YMnS3 (P63/mmc)

This crystal was built from YMnO3 (P63/mmc) by replacing O by S.

Method
Structure relaxed by PBE in the program Quantum ESPRESSO.

Computing times, on virtual CPUs of a shared server
Method | k-points | One run
PBE (Quantum ESPRESSO) | 9×9×3 | 2.5 min on 8 CPUs
One run is the wall time to compute the 10-atom cell from scratch, at fixed geometry with those k-points, plus any analysis of its bands, orbitals and charges, which differs between methods.

A machine-learned potential finds that this structure, once disturbed, distorts and gains at least 50 meV per atom. The density of states is a broadened average over interpolated bands, and can be 20% or more from the value at the Fermi level itself. The orbitals' densities at the program's own Fermi level add up to more than the PBE density of states. Two such values in three are over 10% too low, and some by half. The formation energy's elemental references include antiferromagnetic fcc Mn and the S8 molecule. The spins were started parallel, and another order may lie lower.

Structure
data_YMnS3
_symmetry_space_group_name_H-M 'P63/mmc'
_symmetry_Int_Tables_number 194
_cell_length_a 4.177
_cell_length_b 4.177
_cell_length_c 14.673
_cell_angle_alpha 90
_cell_angle_beta 90
_cell_angle_gamma 120
loop_
_atom_site_label
_atom_site_fract_x
_atom_site_fract_y
_atom_site_fract_z
S1 0.3333 0.6667 0.0899
S2 0 0 0.25
Mn1 0.3333 0.6667 0.25
Y1 0 0 0

Properties
Property | PBE
Formation energy (eV/atom) | −1.273
Spin moment per atom (μB) | 0.80
Volume per atom (Å³) | 22.17
Density of states at E_F (states/eV per atom) | 0.15

It has no band gap in PBE, and the states at the Fermi level are mainly Mn d and S p.